Relaxed structures: ZnY

In ZnY, every Zn atom was replaced by Al, Cd or In. Each began in the structure of ZnY, and the atoms and the lattice relaxed within its symmetry.

ZnY (Pm-3m), relaxed in rev-vdW-DF2 (VASP):
{"group": "Pm-3m", "cell": {"a": 3.548}, "sites": [["Y", "1a", 0, 0, 0], ["Zn", "1b", 0.5, 0.5, 0.5]]}

ZnY (Pm-3m), relaxed in optB88-vdW (CP2K):
{"group": "Pm-3m", "cell": {"a": 3.571}, "sites": [["Y", "1a", 0, 0, 0], ["Zn", "1b", 0.5, 0.5, 0.5]]}

AlY (Pm-3m), relaxed in PBEsol (GPAW):
{"group": "Pm-3m", "cell": {"a": 3.564}, "sites": [["Al", "1b", 0.5, 0.5, 0.5], ["Y", "1a", 0, 0, 0]]}

AlY (Pm-3m), relaxed in optB88-vdW (CP2K):
{"group": "Pm-3m", "cell": {"a": 3.607}, "sites": [["Al", "1b", 0.5, 0.5, 0.5], ["Y", "1a", 0, 0, 0]]}

CdY (Pm-3m), relaxed in optB88-vdW (CP2K):
{"group": "Pm-3m", "cell": {"a": 3.74}, "sites": [["Cd", "1b", 0.5, 0.5, 0.5], ["Y", "1a", 0, 0, 0]]}

InY (Pm-3m), relaxed in PBEsol (GPAW):
{"group": "Pm-3m", "cell": {"a": 3.699}, "sites": [["In", "1b", 0.5, 0.5, 0.5], ["Y", "1a", 0, 0, 0]]}

InY (Pm-3m), relaxed in rev-vdW-DF2 (VASP):
{"group": "Pm-3m", "cell": {"a": 3.733}, "sites": [["In", "1b", 0.5, 0.5, 0.5], ["Y", "1a", 0, 0, 0]]}

InY (Pm-3m), relaxed in optB88-vdW (CP2K):
{"group": "Pm-3m", "cell": {"a": 3.758}, "sites": [["In", "1b", 0.5, 0.5, 0.5], ["Y", "1a", 0, 0, 0]]}

CdY (Pm-3m), held on the lattice of ZnY, relaxed in PBEsol (GPAW):
{"group": "Pm-3m", "cell": {"a": 3.519}, "sites": [["Cd", "1b", 0.5, 0.5, 0.5], ["Y", "1a", 0, 0, 0]]}

CdY (Pm-3m), held on the lattice of ZnY, relaxed in r2SCAN (GPAW):
{"group": "Pm-3m", "cell": {"a": 3.564}, "sites": [["Cd", "1b", 0.5, 0.5, 0.5], ["Y", "1a", 0, 0, 0]]}

CdY (Pm-3m), held on the lattice of ZnY, relaxed in optB88-vdW (CP2K):
{"group": "Pm-3m", "cell": {"a": 3.571}, "sites": [["Cd", "1b", 0.5, 0.5, 0.5], ["Y", "1a", 0, 0, 0]]}
